Relaxed structures: K2IrF6

In K2IrF6, one K atom in 6 was replaced by Sr or Cs. All runs used one cell of 27 atoms, in which the atoms and the lattice relaxed.

K2IrF6 (P-3m1), spin-polarized, relaxed in r2SCAN+D3(BJ):
{"group": "P-3m1", "cell": {"a": 5.732, "c": 4.542}, "sites": [["F", "6i", 0.1646, 0.3292, 0.7678], ["Ir", "1a", 0, 0, 0], ["K", "2d", "1/3", "2/3", 0.2845]]}

K2IrF6 (P-3m1), spin-polarized, relaxed in HISS:
{"group": "P-3m1", "cell": {"a": 5.818, "c": 4.684}, "sites": [["F", "6i", 0.1599, 0.3198, 0.2258], ["Ir", "1a", 0, 0, 0], ["K", "2d", "1/3", "2/3", 0.7064]]}

Sr substituting for K in K2IrF6 (P-3m1), 1 in 6, spin-polarized, relaxed in r2SCAN:
{"group": "R3", "cell": {"a": 9.976, "c": 13.359}, "sites": [["F", "9b", 0.0118, 0.8348, 0.9226], ["F", "9b", 0.014, 0.8447, 0.5864], ["F", "9b", 0.0142, 0.8466, 0.2586], ["F", "9b", 0.1657, 0.8255, 0.743], ["F", "9b", 0.1661, 0.3377, 0.4104], ["F", "9b", 0.1824, 0.8176, 0.0779], ["Ir", "9b", 0.0013, 0.663, 0.9989], ["K", "3a", 0, 0, 0.0917], ["K", "3a", 0, 0, 0.7597], ["K", "9b", 0.0025, 0.3299, 0.9071], ["Sr", "3a", 0, 0, 0.4337]]}

Sr substituting for K in K2IrF6 (P-3m1), 1 in 6, spin-polarized, relaxed in PBEsol:
{"group": "R3", "cell": {"a": 9.963, "c": 13.426}, "sites": [["F", "9b", 0.0097, 0.8329, 0.2568], ["F", "9b", 0.0114, 0.8423, 0.9204], ["F", "9b", 0.0176, 0.8506, 0.5936], ["F", "9b", 0.1624, 0.3349, 0.7438], ["F", "9b", 0.1672, 0.8267, 0.0752], ["F", "9b", 0.1793, 0.8139, 0.411], ["Ir", "9b", 0.0006, 0.661, 0.3324], ["K", "3a", 0, 0, 0.094], ["K", "3a", 0, 0, 0.4245], ["K", "9b", 0.0032, 0.3279, 0.2407], ["Sr", "3a", 0, 0, 0.7599]]}

Sr substituting for K in K2IrF6 (P-3m1), 1 in 6, spin-polarized, relaxed in r2SCAN+D3(BJ):
{"group": "R3", "cell": {"a": 9.918, "c": 13.258}, "sites": [["F", "9b", 0.0099, 0.835, 0.9219], ["F", "9b", 0.012, 0.8462, 0.2584], ["F", "9b", 0.0125, 0.8446, 0.5859], ["F", "9b", 0.165, 0.3358, 0.4111], ["F", "9b", 0.1666, 0.8276, 0.7436], ["F", "9b", 0.1799, 0.3615, 0.0786], ["Ir", "9b", 0.001, 0.6636, 0.9989], ["K", "3a", 0, 0, 0.0913], ["K", "3a", 0, 0, 0.7593], ["K", "9b", 0.0028, 0.3303, 0.9074], ["Sr", "3a", 0, 0, 0.4321]]}

Cs substituting for K in K2IrF6 (P-3m1), 1 in 6, spin-polarized, relaxed in r2SCAN:
{"group": "R3", "cell": {"a": 10.139, "c": 14.077}, "sites": [["Cs", "3a", 0, 0, 0.4261], ["F", "9b", 0.01, 0.8344, 0.5933], ["F", "9b", 0.0124, 0.5115, 0.7412], ["F", "9b", 0.1515, 0.668, 0.9215], ["F", "9b", 0.1616, 0.8162, 0.4086], ["F", "9b", 0.1676, 0.3371, 0.7441], ["F", "9b", 0.1684, 0.6713, 0.591], ["Ir", "9b", 0.0094, 0.6729, 0.6672], ["K", "3a", 0, 0, 0.0963], ["K", "3a", 0, 0, 0.7636], ["K", "9b", 0.0027, 0.3349, 0.9044]]}

Cs substituting for K in K2IrF6 (P-3m1), 1 in 6, spin-polarized, relaxed in PBEsol:
{"group": "R3", "cell": {"a": 10.134, "c": 14.171}, "sites": [["Cs", "3a", 0, 0, 0.7607], ["F", "9b", 0.0102, 0.835, 0.9273], ["F", "9b", 0.0112, 0.5107, 0.0733], ["F", "9b", 0.152, 0.6675, 0.2563], ["F", "9b", 0.1623, 0.8174, 0.7406], ["F", "9b", 0.1685, 0.3374, 0.0764], ["F", "9b", 0.1686, 0.671, 0.9255], ["Ir", "9b", 0.0088, 0.6727, 0.0003], ["K", "3a", 0, 0, 0.0958], ["K", "3a", 0, 0, 0.4265], ["K", "9b", 0.003, 0.3347, 0.2393]]}

Cs substituting for K in K2IrF6 (P-3m1), 1 in 6, spin-polarized, relaxed in r2SCAN+D3(BJ):
{"group": "R3", "cell": {"a": 10.079, "c": 13.946}, "sites": [["Cs", "3a", 0, 0, 0.7587], ["F", "9b", 0.0093, 0.835, 0.9264], ["F", "9b", 0.0126, 0.5104, 0.0751], ["F", "9b", 0.1524, 0.6683, 0.254], ["F", "9b", 0.1627, 0.8175, 0.7426], ["F", "9b", 0.1668, 0.3366, 0.0782], ["F", "9b", 0.1689, 0.1642, 0.2573], ["Ir", "9b", 0.0091, 0.6727, 0.0007], ["K", "3a", 0, 0, 0.0965], ["K", "3a", 0, 0, 0.4297], ["K", "9b", 0.0021, 0.3348, 0.2375]]}

Cs substituting for K in K2IrF6 (P-3m1), 1 in 6, spin-polarized, relaxed in HISS:
{"group": "R3", "cell": {"a": 10.243, "c": 14.359}, "sites": [["Cs", "3a", 0, 0, 0.7603], ["F", "9b", 0.0001, 0.8164, 0.5918], ["F", "9b", 0.0123, 0.5206, 0.0729], ["F", "9b", 0.0165, 0.8335, 0.9264], ["F", "9b", 0.156, 0.8076, 0.7394], ["F", "9b", 0.1631, 0.338, 0.0737], ["F", "9b", 0.1667, 0.6749, 0.9256], ["Ir", "9b", 0.0129, 0.6769, 0.9998], ["K", "3a", 0, 0, 0.1009], ["K", "3a", 0, 0, 0.4393], ["K", "9b", 0.0122, 0.3396, 0.2368]]}
